Relaxed structures: MgCd2HgS4

In MgCd2HgS4, every Hg atom was replaced by Be or Zn. Each began in the structure of MgCd2HgS4, and the atoms and the lattice relaxed within its symmetry.

MgCd2HgS4 (Pm), relaxed in OFR2 (VASP):
{"group": "Pm", "cell": {"a": 6.693, "b": 4.119, "c": 7.091, "beta": 90.05}, "sites": [["Cd", "1a", 0.0001, 0, 0.3373], ["Cd", "1b", 0.9969, 0.5, 0.8292], ["Hg", "1b", 0.5012, 0.5, 0.1637], ["Mg", "1a", 0.4999, 0, 0.6694], ["S", "1a", 0.1362, 0, 0.6695], ["S", "1a", 0.6218, 0, 0.3453], ["S", "1b", 0.118, 0.5, 0.1659], ["S", "1b", 0.6178, 0.5, 0.8195]]}

MgCd2BeS4 (Pm), relaxed in PBEsol (our DFT code):
{"group": "Pm", "cell": {"a": 6.413, "b": 3.877, "c": 6.833, "beta": 90.06}, "sites": [["Be", "1b", 0.5001, 0.5, 0.1624], ["Cd", "1a", 0.9887, 0, 0.3199], ["Cd", "1b", 0.9956, 0.5, 0.848], ["Mg", "1a", 0.5033, 0, 0.6662], ["S", "1a", 0.1254, 0, 0.6599], ["S", "1a", 0.599, 0, 0.3059], ["S", "1b", 0.1737, 0.5, 0.17], ["S", "1b", 0.6063, 0.5, 0.8678]]}

MgCd2ZnS4 (Pm), relaxed in OFR2 (VASP):
{"group": "Pm", "cell": {"a": 6.564, "b": 3.997, "c": 6.948, "beta": 90.04}, "sites": [["Cd", "1a", 0.9929, 0, 0.3292], ["Cd", "1b", 0.9957, 0.5, 0.8372], ["Mg", "1a", 0.5025, 0, 0.6673], ["S", "1a", 0.1336, 0, 0.6645], ["S", "1a", 0.608, 0, 0.3243], ["S", "1b", 0.1469, 0.5, 0.1677], ["S", "1b", 0.6114, 0.5, 0.8438], ["Zn", "1b", 0.5011, 0.5, 0.1661]]}
